Relaxed structures: Tl2PbZrS4

The amount of Br in Tl2PbZrS4 was varied, by putting it in place of one S atom (1-fold site) in cells of 32 and 16 atoms. In each cell the atoms and the lattice relaxed.

Tl2PbZrS4 (C2/c), relaxed in r2SCAN+rVV10:
{"group": "C2/c", "cell": {"a": 15.431, "b": 8.226, "c": 6.776, "beta": 109.09}, "sites": [["Pb", "4e", 0, 0.1233, 0.75], ["S", "8f", 0.0971, 0.396, 0.0024], ["S", "8f", 0.107, 0.1607, 0.4651], ["Tl", "8f", 0.2492, 0.1257, 0.2325], ["Zr", "4e", 0, 0.3778, 0.25]]}

Br substituting for S (1-fold site) in Tl2PbZrS4 (C2/c), 6.25% Br, relaxed in r2SCAN:
32
Lattice="-0.0024 -8.2918 0.0208 -7.8913 4.1438 -0.0603 4.4278 0.0337 -12.8752" pbc="T T T"
S 2.695 -6.872 -12.638
Zr 3.772 -4.942 -11.434
Tl 0.135 -3.131 -11.424
Pb 3.811 -1.1 -11.292
Tl -0.122 1.066 -11.216
Br -2.716 -2.754 -9.899
S -3.094 0.891 -9.752
S 1.861 -5.01 -9.645
S 1.546 -1.354 -9.41
Tl -1.098 -5.227 -8.105
Zr -5.122 0.997 -8.09
Pb 2.655 -7.274 -7.909
Tl -1.049 -0.932 -7.819
S -3.923 2.8 -6.733
S -4.183 -0.866 -6.471
S 0.711 -3.272 -6.438
S 0.469 -6.942 -6.19
Tl -2.242 -3.095 -4.893
Zr -6.218 -0.979 -4.856
Pb -6.236 3.112 -4.856
Tl -2.367 1.066 -4.776
S -5.046 -2.779 -3.484
S -5.285 0.885 -3.278
S -0.386 -5.013 -3.215
S -0.614 -1.338 -2.994
Tl -3.409 -5.243 -1.717
Zr -7.313 0.994 -1.667
Pb 0.541 -7.278 -1.587
Tl -3.495 -0.999 -1.591
S -6.174 2.788 -0.259
S -1.577 -3.21 -0.086
S -6.408 -0.85 -0.038

Br substituting for S (1-fold site) in Tl2PbZrS4 (C2/c), 6.25% Br, relaxed in PBEsol:
32
Lattice="-0.0032 -8.1689 0.0181 -7.7311 4.0817 -0.041 4.3662 0.0298 -12.6952" pbc="T T T"
S -1.877 -0.815 -12.703
S 2.651 -6.795 -12.461
Zr 3.72 -4.864 -11.264
Tl 0.134 -3.087 -11.279
Pb 3.753 -1.075 -11.144
Tl -0.068 1.047 -11.035
Br -2.649 -2.724 -9.741
S -2.971 0.869 -9.584
S 1.809 -4.944 -9.518
S 1.52 -1.323 -9.287
Tl -1.075 -5.156 -7.995
Zr -4.998 0.966 -7.959
Pb 2.616 -7.19 -7.804
Tl -1.035 -0.909 -7.698
S -3.806 2.769 -6.612
S 0.676 -3.221 -6.357
S -4.046 -0.861 -6.358
S 0.438 -6.845 -6.098
Tl -2.202 -3.051 -4.83
Zr -6.082 -0.946 -4.778
Pb -6.098 3.081 -4.773
Tl -2.281 1.044 -4.673
S -4.915 -2.751 -3.415
S -0.404 -4.944 -3.175
S -5.135 0.878 -3.21
S -0.618 -1.309 -2.951
Tl -3.341 -5.161 -1.699
Pb -7.186 -3.097 -1.607
Tl -3.397 -0.976 -1.554
Zr -7.157 0.964 -1.628
S -6.018 2.757 -0.234
S -1.579 -3.167 -0.106

Br substituting for S (1-fold site) in Tl2PbZrS4 (C2/c), 6.25% Br, relaxed in r2SCAN+rVV10:
32
Lattice="-0.0061 -8.2446 0.0166 -7.8183 4.1167 -0.0394 4.4178 0.0292 -12.7645" pbc="T T T"
S -1.903 -0.831 -12.778
S 2.69 -6.849 -12.538
Tl 0.124 -3.122 -11.353
Zr 3.773 -4.917 -11.334
Pb 3.797 -1.083 -11.196
Tl -0.071 1.042 -11.085
Br -2.664 -2.749 -9.783
S 1.843 -4.984 -9.576
S -3.021 0.877 -9.64
S 1.532 -1.343 -9.341
Tl -1.077 -5.199 -8.052
Zr 2.757 -3.136 -7.966
Pb 2.638 -7.251 -7.857
Tl -1.045 -0.919 -7.725
S -3.86 2.786 -6.653
S 0.701 -3.254 -6.385
S -4.111 -0.872 -6.4
S 0.462 -6.904 -6.137
Tl -2.227 -3.089 -4.872
Zr -6.145 -0.97 -4.793
Pb -6.164 3.1 -4.794
Tl -2.312 1.047 -4.693
S -4.972 -2.776 -3.428
S -0.393 -4.99 -3.189
S -5.212 0.88 -3.224
S -0.619 -1.325 -2.979
Tl -3.386 -5.198 -1.721
Pb 0.543 -7.251 -1.577
Tl -3.43 -0.977 -1.553
Zr -7.248 0.976 -1.623
S -6.101 2.773 -0.224
S -1.584 -3.188 -0.089

Br substituting for S (1-fold site) in Tl2PbZrS4 (C2/c), 12.5% Br, relaxed in r2SCAN:
16
Lattice="2.2097 0.0517 -6.3767 -0.0145 -8.2943 0.0614 -8.1009 4.1345 -0.1614" pbc="T T T"
S 0.482 -6.889 -6.11
Zr 1.558 -4.928 -4.898
Tl -2.166 -3.136 -4.932
Pb 1.577 -1.092 -4.772
Tl -2.519 1.057 -4.8
Br -5.08 -2.735 -3.475
S -5.514 0.899 -3.369
S -0.373 -5.031 -3.167
S -0.713 -1.379 -2.938
Tl -3.494 -5.317 -1.652
Zr -7.528 0.97 -1.746
Tl -3.429 -0.805 -1.454
Pb 0.434 -7.324 -1.448
S -6.38 2.77 -0.343
S -1.583 -3.235 -0.055
S -6.627 -0.875 -0.116

Br substituting for S (1-fold site) in Tl2PbZrS4 (C2/c), 12.5% Br, relaxed in PBEsol:
16
Lattice="2.1873 0.0247 -6.2927 0.0086 -8.199 0.0341 -7.8779 4.109 -0.0931" pbc="T T T"
S -4.176 -0.838 -6.337
S 0.468 -6.826 -6.041
Zr 1.567 -4.865 -4.859
Tl -2.09 -3.118 -4.858
Pb 1.553 -1.09 -4.734
Tl -2.361 1.035 -4.662
Br -4.923 -2.713 -3.386
S -5.293 0.9 -3.27
S -0.358 -4.995 -3.133
S -0.677 -1.351 -2.913
Tl -3.382 -5.239 -1.644
Zr -7.297 0.947 -1.643
Pb 0.453 -7.257 -1.44
Tl -3.334 -0.791 -1.416
S -6.14 2.755 -0.274
S -1.589 -3.186 -0.108

Br substituting for S (1-fold site) in Tl2PbZrS4 (C2/c), 12.5% Br, relaxed in r2SCAN+rVV10:
16
Lattice="2.2128 0.0348 -6.3251 -0.0083 -8.267 0.0413 -7.9716 4.1267 -0.1004" pbc="T T T"
S -4.255 -0.849 -6.382
S 0.483 -6.873 -6.074
Zr 1.58 -4.91 -4.873
Tl -2.141 -3.143 -4.914
Pb 1.571 -1.092 -4.741
Tl -2.395 1.037 -4.686
Br -4.972 -2.741 -3.391
S -5.378 0.896 -3.289
S -0.365 -5.024 -3.149
S -0.696 -1.368 -2.935
Tl -3.432 -5.282 -1.661
Zr -7.398 0.951 -1.657
Pb 0.436 -7.317 -1.454
Tl -3.374 -0.804 -1.406
S -6.237 2.763 -0.279
S -1.592 -3.212 -0.081
